Relaxed structures: C14H4F6N4

In C14H4F6N4, every F atom was replaced by Cl, Br or I. Each began in the structure of C14H4F6N4, and the atoms and the lattice relaxed within its symmetry.

C14H4F6N4 (P-1), relaxed in r2SCAN+D3(BJ) (our DFT code) (doubtful: two programs disagree under rVV10):
{"group": "P-1", "cell": {"a": 4.618, "b": 8.389, "c": 8.516, "alpha": 104.96, "beta": 103.04, "gamma": 99.76}, "sites": [["C", "2i", 0.009, 0.2089, 0.461], ["C", "2i", 0.0471, 0.0431, 0.4466], ["C", "2i", 0.1319, 0.7137, 0.4154], ["C", "2i", 0.1842, 0.9665, 0.3243], ["C", "2i", 0.2262, 0.2056, 0.2472], ["C", "2i", 0.2267, 0.7989, 0.3127], ["C", "2i", 0.3273, 0.3065, 0.1356], ["F", "2i", 0.096, 0.3638, 0.0605], ["F", "2i", 0.4274, 0.2161, 0.0153], ["F", "2i", 0.4459, 0.5548, 0.77], ["H", "2i", 0.1574, 0.5857, 0.4054], ["H", "2i", 0.3335, 0.7419, 0.219], ["N", "2i", 0.1039, 0.291, 0.3592], ["N", "2i", 0.2741, 0.0506, 0.2221]]}

C14H4F6N4 (P-1), relaxed in rVV10 (our DFT code) (doubtful: two programs disagree under rVV10):
{"group": "P-1", "cell": {"a": 4.632, "b": 8.367, "c": 8.472, "alpha": 104.99, "beta": 102.62, "gamma": 100.31}, "sites": [["C", "2i", 0.0091, 0.21, 0.4588], ["C", "2i", 0.0477, 0.0431, 0.4456], ["C", "2i", 0.1336, 0.7118, 0.417], ["C", "2i", 0.1867, 0.9656, 0.3225], ["C", "2i", 0.2295, 0.2062, 0.2422], ["C", "2i", 0.2299, 0.7972, 0.3124], ["C", "2i", 0.3319, 0.3067, 0.1281], ["F", "2i", 0.1006, 0.3667, 0.0531], ["F", "2i", 0.4281, 0.2127, 0.0037], ["F", "2i", 0.4333, 0.5524, 0.7776], ["H", "2i", 0.1585, 0.5827, 0.4074], ["H", "2i", 0.3376, 0.7393, 0.218], ["N", "2i", 0.1057, 0.2927, 0.3551], ["N", "2i", 0.2778, 0.0498, 0.2181]]}

C14H4F6N4 (P-1), relaxed in optPBE-vdW (VASP):
{"group": "P-1", "cell": {"a": 4.659, "b": 8.41, "c": 8.525, "alpha": 104.55, "beta": 102.1, "gamma": 100.89}, "sites": [["C", "2i", 0.0075, 0.2084, 0.4571], ["C", "2i", 0.047, 0.043, 0.4452], ["C", "2i", 0.1353, 0.7149, 0.4196], ["C", "2i", 0.1854, 0.9668, 0.3229], ["C", "2i", 0.2265, 0.2058, 0.2411], ["C", "2i", 0.23, 0.8, 0.3142], ["C", "2i", 0.3291, 0.3066, 0.1271], ["F", "2i", 0.1, 0.3669, 0.0532], ["F", "2i", 0.4246, 0.2137, 0.0027], ["F", "2i", 0.4356, 0.5528, 0.7806], ["H", "2i", 0.1623, 0.5872, 0.4113], ["H", "2i", 0.3379, 0.7429, 0.2207], ["N", "2i", 0.1031, 0.2911, 0.3531], ["N", "2i", 0.2754, 0.0509, 0.218]]}

C14H4F6N4 (P-1), relaxed in r2SCAN+D3(BJ)-ATM+SOC (our DFT code):
{"group": "P-1", "cell": {"a": 4.639, "b": 8.41, "c": 8.54, "alpha": 104.95, "beta": 103.01, "gamma": 99.73}, "sites": [["C", "2i", 0.0095, 0.2086, 0.4613], ["C", "2i", 0.0471, 0.043, 0.4468], ["C", "2i", 0.1305, 0.7142, 0.4151], ["C", "2i", 0.1835, 0.9667, 0.3248], ["C", "2i", 0.2252, 0.7993, 0.3129], ["C", "2i", 0.2257, 0.2053, 0.2481], ["C", "2i", 0.326, 0.3058, 0.1365], ["F", "2i", 0.0957, 0.3631, 0.0619], ["F", "2i", 0.425, 0.2154, 0.0163], ["F", "2i", 0.4478, 0.5562, 0.7696], ["H", "2i", 0.1556, 0.5864, 0.4051], ["H", "2i", 0.3312, 0.7424, 0.2192], ["N", "2i", 0.104, 0.2906, 0.3598], ["N", "2i", 0.2733, 0.0507, 0.223]]}

C14H4F6N4 (P-1), relaxed in HSE06+D3(BJ) (our DFT code):
{"group": "P-1", "cell": {"a": 4.705, "b": 8.409, "c": 8.596, "alpha": 104.06, "beta": 101.96, "gamma": 100.01}, "sites": [["C", "2i", 0.014, 0.2087, 0.4608], ["C", "2i", 0.0482, 0.0436, 0.4471], ["C", "2i", 0.1241, 0.7148, 0.416], ["C", "2i", 0.1828, 0.9683, 0.3263], ["C", "2i", 0.22, 0.8005, 0.3145], ["C", "2i", 0.2287, 0.2067, 0.2488], ["C", "2i", 0.3282, 0.3062, 0.1353], ["F", "2i", 0.103, 0.3615, 0.0613], ["F", "2i", 0.4272, 0.2158, 0.0184], ["F", "2i", 0.4532, 0.5574, 0.7767], ["H", "2i", 0.1464, 0.5868, 0.4057], ["H", "2i", 0.3236, 0.7439, 0.2209], ["N", "2i", 0.109, 0.2907, 0.3595], ["N", "2i", 0.2735, 0.0528, 0.2253]]}

C14H4F6N4 (P-1), relaxed in PBEsol+D3 (SIESTA):
{"group": "P-1", "cell": {"a": 4.616, "b": 8.286, "c": 8.322, "alpha": 105.12, "beta": 104.49, "gamma": 98.36}, "sites": [["C", "2i", 0.0143, 0.215, 0.4594], ["C", "2i", 0.0523, 0.0438, 0.4463], ["C", "2i", 0.1375, 0.7035, 0.4185], ["C", "2i", 0.2, 0.9634, 0.3247], ["C", "2i", 0.2435, 0.7911, 0.315], ["C", "2i", 0.2491, 0.2079, 0.2459], ["C", "2i", 0.3553, 0.3082, 0.1312], ["F", "2i", 0.1189, 0.3644, 0.0442], ["F", "2i", 0.4204, 0.5488, 0.7685], ["F", "2i", 0.4654, 0.2128, 0.0122], ["H", "2i", 0.1603, 0.5675, 0.407], ["H", "2i", 0.3591, 0.7297, 0.2198], ["N", "2i", 0.1201, 0.299, 0.3578], ["N", "2i", 0.298, 0.0476, 0.2205]]}

C14H4Cl6N4 (P-1), relaxed in rVV10 (our DFT code) (doubtful: two programs disagree under rVV10):
{"group": "P-1", "cell": {"a": 5.69, "b": 8.425, "c": 9.0, "alpha": 109.67, "beta": 95.58, "gamma": 107.93}, "sites": [["C", "2i", 0.017, 0.8093, 0.5584], ["C", "2i", 0.0441, 0.0413, 0.4469], ["C", "2i", 0.1705, 0.7438, 0.4525], ["C", "2i", 0.1984, 0.9786, 0.345], ["C", "2i", 0.2105, 0.1973, 0.2467], ["C", "2i", 0.2591, 0.8264, 0.3507], ["C", "2i", 0.3075, 0.2918, 0.1329], ["Cl", "2i", 0.075, 0.3641, 0.0571], ["Cl", "2i", 0.3934, 0.1505, 0.968], ["Cl", "2i", 0.4114, 0.5102, 0.7452], ["H", "2i", 0.2106, 0.6258, 0.4542], ["H", "2i", 0.3746, 0.777, 0.2702], ["N", "2i", 0.0697, 0.2694, 0.3396], ["N", "2i", 0.2841, 0.06, 0.2442]]}

C14H4Cl6N4 (P-1), relaxed in optPBE-vdW (VASP):
{"group": "P-1", "cell": {"a": 5.829, "b": 8.533, "c": 9.054, "alpha": 109.35, "beta": 95.62, "gamma": 108.03}, "sites": [["C", "2i", 0.0177, 0.8124, 0.5594], ["C", "2i", 0.0434, 0.0411, 0.4473], ["C", "2i", 0.1699, 0.7492, 0.4556], ["C", "2i", 0.196, 0.9805, 0.3473], ["C", "2i", 0.2073, 0.1962, 0.2485], ["C", "2i", 0.2567, 0.8311, 0.3543], ["C", "2i", 0.3046, 0.2911, 0.1361], ["Cl", "2i", 0.08, 0.3634, 0.0601], ["Cl", "2i", 0.3892, 0.153, 0.9731], ["Cl", "2i", 0.4212, 0.5151, 0.7417], ["H", "2i", 0.2112, 0.6341, 0.4592], ["H", "2i", 0.3714, 0.7836, 0.2755], ["N", "2i", 0.0676, 0.2659, 0.3393], ["N", "2i", 0.2804, 0.0616, 0.2472]]}

C14H4Cl6N4 (P-1), relaxed in r2SCAN+D3(BJ)-ATM+SOC (our DFT code):
{"group": "P-1", "cell": {"a": 5.792, "b": 8.482, "c": 8.988, "alpha": 109.4, "beta": 95.55, "gamma": 108.11}, "sites": [["C", "2i", 0.0164, 0.8117, 0.5584], ["C", "2i", 0.0434, 0.0412, 0.4474], ["C", "2i", 0.1674, 0.7482, 0.4536], ["C", "2i", 0.1947, 0.9803, 0.3464], ["C", "2i", 0.207, 0.1964, 0.249], ["C", "2i", 0.2541, 0.8302, 0.3523], ["C", "2i", 0.3054, 0.292, 0.1371], ["Cl", "2i", 0.0819, 0.3648, 0.0614], ["Cl", "2i", 0.3899, 0.1541, 0.9743], ["Cl", "2i", 0.4215, 0.5149, 0.7404], ["H", "2i", 0.2074, 0.6324, 0.456], ["H", "2i", 0.3674, 0.7824, 0.2726], ["N", "2i", 0.0689, 0.2666, 0.3405], ["N", "2i", 0.2785, 0.0614, 0.2464]]}

C14H4Cl6N4 (P-1), relaxed in HSE06+D3(BJ) (our DFT code):
{"group": "P-1", "cell": {"a": 5.781, "b": 8.466, "c": 8.992, "alpha": 109.12, "beta": 95.36, "gamma": 107.84}, "sites": [["C", "2i", 0.0151, 0.811, 0.5579], ["C", "2i", 0.0438, 0.0415, 0.4475], ["C", "2i", 0.1664, 0.7473, 0.4527], ["C", "2i", 0.1943, 0.9803, 0.3463], ["C", "2i", 0.2078, 0.197, 0.2497], ["C", "2i", 0.2531, 0.8294, 0.3519], ["C", "2i", 0.3053, 0.2923, 0.1374], ["Cl", "2i", 0.0804, 0.3631, 0.0619], ["Cl", "2i", 0.3906, 0.1553, 0.9763], ["Cl", "2i", 0.4263, 0.5163, 0.744], ["H", "2i", 0.2061, 0.6311, 0.4549], ["H", "2i", 0.3663, 0.7812, 0.272], ["N", "2i", 0.0706, 0.2671, 0.3415], ["N", "2i", 0.2775, 0.0613, 0.2468]]}

C14H4Cl6N4 (P-1), relaxed in PBEsol+D3 (SIESTA):
{"group": "P-1", "cell": {"a": 5.61, "b": 8.386, "c": 9.011, "alpha": 110.27, "beta": 95.6, "gamma": 108.04}, "sites": [["C", "2i", 0.0125, 0.8038, 0.5556], ["C", "2i", 0.0464, 0.0424, 0.4473], ["C", "2i", 0.1677, 0.7355, 0.4476], ["C", "2i", 0.2041, 0.978, 0.3437], ["C", "2i", 0.2167, 0.1995, 0.2469], ["C", "2i", 0.2627, 0.8216, 0.3466], ["C", "2i", 0.31, 0.2924, 0.1301], ["Cl", "2i", 0.0682, 0.3604, 0.0566], ["Cl", "2i", 0.391, 0.146, 0.9644], ["Cl", "2i", 0.4062, 0.5074, 0.7507], ["H", "2i", 0.2033, 0.6097, 0.4444], ["H", "2i", 0.3819, 0.7687, 0.2633], ["N", "2i", 0.0771, 0.2766, 0.3429], ["N", "2i", 0.2918, 0.0595, 0.2421]]}

C14H4Br6N4 (P-1), relaxed in rVV10 (our DFT code):
{"group": "P-1", "cell": {"a": 6.116, "b": 8.634, "c": 9.134, "alpha": 110.43, "beta": 93.65, "gamma": 109.43}, "sites": [["Br", "2i", 0.0603, 0.3662, 0.0623], ["Br", "2i", 0.3872, 0.141, 0.9579], ["Br", "2i", 0.4127, 0.4929, 0.7273], ["C", "2i", 0.0193, 0.8172, 0.5597], ["C", "2i", 0.0442, 0.0418, 0.4486], ["C", "2i", 0.175, 0.761, 0.4601], ["C", "2i", 0.2004, 0.9884, 0.3526], ["C", "2i", 0.2078, 0.1984, 0.2523], ["C", "2i", 0.2635, 0.8447, 0.3615], ["C", "2i", 0.2988, 0.2914, 0.1404], ["H", "2i", 0.2186, 0.65, 0.4651], ["H", "2i", 0.3806, 0.8018, 0.2859], ["N", "2i", 0.0657, 0.2617, 0.3407], ["N", "2i", 0.2844, 0.07, 0.254]]}

C14H4Br6N4 (P-1), relaxed in optPBE-vdW (VASP):
{"group": "P-1", "cell": {"a": 6.269, "b": 8.779, "c": 9.207, "alpha": 109.7, "beta": 93.78, "gamma": 109.63}, "sites": [["Br", "2i", 0.0657, 0.3652, 0.0645], ["Br", "2i", 0.3791, 0.1416, 0.9632], ["Br", "2i", 0.421, 0.5006, 0.7279], ["C", "2i", 0.0187, 0.8201, 0.5604], ["C", "2i", 0.0437, 0.0418, 0.4491], ["C", "2i", 0.1723, 0.7668, 0.4631], ["C", "2i", 0.1973, 0.9909, 0.3551], ["C", "2i", 0.2047, 0.1977, 0.2545], ["C", "2i", 0.2593, 0.85, 0.3651], ["C", "2i", 0.2953, 0.2899, 0.1431], ["H", "2i", 0.216, 0.6585, 0.4694], ["H", "2i", 0.3748, 0.8094, 0.2911], ["N", "2i", 0.065, 0.2585, 0.3408], ["N", "2i", 0.2799, 0.0722, 0.2575]]}

C14H4Br6N4 (P-1), relaxed in r2SCAN+D3(BJ)-ATM+SOC (our DFT code):
{"group": "P-1", "cell": {"a": 6.193, "b": 8.702, "c": 9.16, "alpha": 109.95, "beta": 93.8, "gamma": 109.7}, "sites": [["Br", "2i", 0.0654, 0.3672, 0.0677], ["Br", "2i", 0.3784, 0.1438, 0.9659], ["Br", "2i", 0.4227, 0.4996, 0.7252], ["C", "2i", 0.0188, 0.8191, 0.5588], ["C", "2i", 0.0431, 0.0418, 0.4491], ["C", "2i", 0.1707, 0.7645, 0.4595], ["C", "2i", 0.1951, 0.9899, 0.3534], ["C", "2i", 0.2024, 0.1977, 0.2552], ["C", "2i", 0.2565, 0.8477, 0.3616], ["C", "2i", 0.2942, 0.2913, 0.1448], ["H", "2i", 0.2135, 0.6552, 0.4642], ["H", "2i", 0.3704, 0.8062, 0.286], ["N", "2i", 0.0642, 0.2595, 0.3427], ["N", "2i", 0.2765, 0.0711, 0.256]]}

C14H4Br6N4 (P-1), relaxed in HSE06+D3(BJ) (our DFT code):
{"group": "P-1", "cell": {"a": 6.153, "b": 8.632, "c": 9.154, "alpha": 109.91, "beta": 93.61, "gamma": 109.48}, "sites": [["Br", "2i", 0.0618, 0.3654, 0.0677], ["Br", "2i", 0.379, 0.1449, 0.9666], ["Br", "2i", 0.4273, 0.499, 0.729], ["C", "2i", 0.0189, 0.8181, 0.5587], ["C", "2i", 0.0431, 0.0419, 0.4489], ["C", "2i", 0.1713, 0.7625, 0.4586], ["C", "2i", 0.1946, 0.9889, 0.3525], ["C", "2i", 0.2022, 0.1981, 0.2548], ["C", "2i", 0.2565, 0.8453, 0.3605], ["C", "2i", 0.2934, 0.292, 0.1442], ["H", "2i", 0.2145, 0.6523, 0.4632], ["H", "2i", 0.3704, 0.8028, 0.2844], ["N", "2i", 0.064, 0.2603, 0.3428], ["N", "2i", 0.2754, 0.0702, 0.2552]]}

C14H4Br6N4 (P-1), relaxed in PBEsol+D3 (SIESTA):
{"group": "P-1", "cell": {"a": 6.031, "b": 8.496, "c": 9.186, "alpha": 111.21, "beta": 93.13, "gamma": 110.31}, "sites": [["Br", "2i", 0.053, 0.3627, 0.0614], ["Br", "2i", 0.3814, 0.1361, 0.9544], ["Br", "2i", 0.4096, 0.4839, 0.7363], ["C", "2i", 0.0167, 0.8105, 0.5575], ["C", "2i", 0.0454, 0.043, 0.4484], ["C", "2i", 0.1736, 0.7513, 0.455], ["C", "2i", 0.2045, 0.9878, 0.35], ["C", "2i", 0.2113, 0.202, 0.251], ["C", "2i", 0.2668, 0.8392, 0.3565], ["C", "2i", 0.2994, 0.2941, 0.1357], ["H", "2i", 0.2149, 0.6323, 0.4557], ["H", "2i", 0.3874, 0.7927, 0.2776], ["N", "2i", 0.0702, 0.2706, 0.3427], ["N", "2i", 0.2901, 0.0703, 0.2504]]}

C14H4I6N4 (P-1), relaxed in rVV10 (our DFT code) (doubtful: two programs disagree under rVV10):
{"group": "P-1", "cell": {"a": 7.243, "b": 8.64, "c": 9.725, "alpha": 104.96, "beta": 96.81, "gamma": 114.5}, "sites": [["C", "2i", 0.0182, 0.8308, 0.5827], ["C", "2i", 0.0409, 0.0422, 0.4499], ["C", "2i", 0.1632, 0.7898, 0.51], ["C", "2i", 0.1857, 0.0034, 0.3806], ["C", "2i", 0.2014, 0.2059, 0.2635], ["C", "2i", 0.2428, 0.8725, 0.4123], ["C", "2i", 0.2991, 0.305, 0.1616], ["H", "2i", 0.2063, 0.6909, 0.5341], ["H", "2i", 0.3504, 0.8403, 0.3558], ["I", "2i", 0.0745, 0.3542, 0.0298], ["I", "2i", 0.4183, 0.1549, 0.0122], ["I", "2i", 0.4362, 0.4328, 0.6938], ["N", "2i", 0.0637, 0.2508, 0.3223], ["N", "2i", 0.2673, 0.0883, 0.2874]]}

C14H4I6N4 (P-1), relaxed in optPBE-vdW (VASP):
{"group": "P-1", "cell": {"a": 7.322, "b": 8.741, "c": 9.793, "alpha": 104.77, "beta": 96.33, "gamma": 113.87}, "sites": [["C", "2i", 0.0149, 0.8294, 0.5794], ["C", "2i", 0.0416, 0.0428, 0.451], ["C", "2i", 0.1592, 0.7889, 0.5066], ["C", "2i", 0.1852, 0.0042, 0.3814], ["C", "2i", 0.202, 0.2064, 0.2665], ["C", "2i", 0.2406, 0.8729, 0.4112], ["C", "2i", 0.2968, 0.3033, 0.1633], ["H", "2i", 0.2006, 0.6894, 0.5292], ["H", "2i", 0.3481, 0.8417, 0.355], ["I", "2i", 0.0745, 0.3546, 0.037], ["I", "2i", 0.4111, 0.1535, 0.0122], ["I", "2i", 0.4417, 0.4425, 0.6981], ["N", "2i", 0.0674, 0.2525, 0.327], ["N", "2i", 0.2668, 0.0891, 0.2891]]}

C14H4I6N4 (P-1), relaxed in r2SCAN+D3(BJ)-ATM+SOC (our DFT code):
{"group": "P-1", "cell": {"a": 7.315, "b": 8.678, "c": 9.763, "alpha": 104.97, "beta": 96.09, "gamma": 114.31}, "sites": [["C", "2i", 0.0147, 0.8297, 0.5792], ["C", "2i", 0.0415, 0.0429, 0.4511], ["C", "2i", 0.1589, 0.7902, 0.5066], ["C", "2i", 0.1847, 0.0052, 0.3816], ["C", "2i", 0.2013, 0.2068, 0.2675], ["C", "2i", 0.24, 0.8745, 0.4115], ["C", "2i", 0.2968, 0.3048, 0.165], ["H", "2i", 0.2003, 0.6913, 0.529], ["H", "2i", 0.3474, 0.844, 0.3556], ["I", "2i", 0.0766, 0.3548, 0.0394], ["I", "2i", 0.4128, 0.1573, 0.0157], ["I", "2i", 0.4442, 0.4386, 0.6959], ["N", "2i", 0.0674, 0.2523, 0.3277], ["N", "2i", 0.2656, 0.0901, 0.2897]]}

C14H4I6N4 (P-1), relaxed in PBEsol+D3 (SIESTA):
{"group": "P-1", "cell": {"a": 7.16, "b": 8.561, "c": 9.651, "alpha": 105.65, "beta": 96.73, "gamma": 114.6}, "sites": [["C", "2i", 0.0183, 0.8271, 0.5831], ["C", "2i", 0.0415, 0.0428, 0.4491], ["C", "2i", 0.1655, 0.7843, 0.5081], ["C", "2i", 0.1893, 0.0028, 0.3776], ["C", "2i", 0.2045, 0.2084, 0.2608], ["C", "2i", 0.2472, 0.8689, 0.4084], ["C", "2i", 0.3046, 0.3095, 0.1579], ["H", "2i", 0.2108, 0.6814, 0.5317], ["H", "2i", 0.3582, 0.8339, 0.3492], ["I", "2i", 0.0775, 0.3567, 0.0273], ["I", "2i", 0.42, 0.1553, 0.0076], ["I", "2i", 0.4306, 0.4295, 0.6922], ["N", "2i", 0.0648, 0.256, 0.3209], ["N", "2i", 0.2727, 0.0886, 0.2832]]}
